Relaxed structures: Ga2NP

The amount of S in strained Ga2NP was varied, by putting it in place of one N atom in cells of 36 and 16 atoms. In each cell the atoms and the lattice normal to the strained plane relaxed.

Ga2NP (P3m1), under -2% of biaxial strain in the (0001) plane, relaxed in PBE (VASP):
{"group": "P3m1", "cell": {"a": 3.484, "c": 5.955}, "sites": [["Ga", "1a", 0, 0, 0.5409], ["Ga", "1c", "2/3", "1/3", 0.9683], ["N", "1a", 0, 0, 0.8727], ["P", "1c", "2/3", "1/3", 0.3681]]}

Ga2NP (P3m1), under -2% of biaxial strain in the (0001) plane, relaxed in SCAN (GPAW):
{"group": "P3m1", "cell": {"a": 3.484, "c": 5.914}, "sites": [["Ga", "1a", 0, 0, 0.5399], ["Ga", "1c", "2/3", "1/3", 0.9681], ["N", "1a", 0, 0, 0.8744], ["P", "1c", "2/3", "1/3", 0.3676]]}

S substituting for N in Ga2NP (P3m1), under -2% of biaxial strain in the (0001) plane, 11.1% S, relaxed in PBE (VASP):
{"group": "R3m", "cell": {"a": 10.451, "c": 18.044}, "sites": [["Ga", "3a", 0, 0, 0.1519], ["Ga", "3a", 0, 0, 0.4876], ["Ga", "3a", 0, 0, 0.8416], ["Ga", "9b", 0.2046, 0.4091, 0.3381], ["Ga", "9b", 0.221, 0.1105, 0.3435], ["Ga", "9b", 0.2219, 0.4439, 0.6779], ["Ga", "18c", 0.0014, 0.334, 0.8188], ["N", "3a", 0, 0, 0.0417], ["N", "3a", 0, 0, 0.3767], ["N", "18c", 0.0055, 0.3355, 0.0424], ["P", "9b", 0.217, 0.434, 0.5466], ["P", "9b", 0.221, 0.4421, 0.2087], ["P", "9b", 0.2216, 0.1108, 0.2095], ["S", "3a", 0, 0, 0.7108]]}

S substituting for N in Ga2NP (P3m1), under -2% of biaxial strain in the (0001) plane, 25% S, relaxed in PBE (VASP):
16
Lattice="-1.7443 -3.0153 -6.129 1.7392 3.0183 -6.129 6.967 0 0.0029" pbc="T T T"
P 1.827 -1.055 -10.079
P 5.151 -1.035 -10.008
Ga 0.025 -0.014 -9.31
Ga 3.464 0.003 -8.903
S 0.009 -0.005 -6.951
N 3.469 0.005 -6.92
Ga 3.489 2.008 -6.359
Ga 1.987 -1.147 -6.172
Ga 4.974 -1.127 -6.219
Ga 6.946 2.289 -6.219
P 5.216 -0.928 -3.879
P 1.743 -1.006 -3.795
Ga 0.001 -0.001 -2.771
Ga 3.474 0.014 -2.774
N 3.475 0.008 -0.791
N 6.963 0.002 -0.765

S substituting for N in Ga2NP (P3m1), under -2% of biaxial strain in the (0001) plane, 25% S, relaxed in SCAN (GPAW):
16
Lattice="-1.7438 -3.0156 -6.094 1.7397 3.018 -6.094 6.967 0 0.0022" pbc="T T T"
P 1.826 -1.054 -10.026
P 5.161 -1.033 -9.95
Ga 0.03 -0.017 -9.229
Ga 3.467 0.005 -8.861
S 0.009 -0.005 -6.891
N 3.468 0.019 -6.879
Ga 3.485 2.01 -6.329
Ga 4.963 -1.132 -6.185
Ga 6.946 2.301 -6.185
Ga 1.998 -1.153 -6.146
P 5.219 -0.937 -3.856
P 1.742 -1.005 -3.789
Ga 0.004 -0.002 -2.759
Ga 3.473 0.01 -2.767
N 0.005 -0.003 -0.76
N 3.461 0.003 -0.785
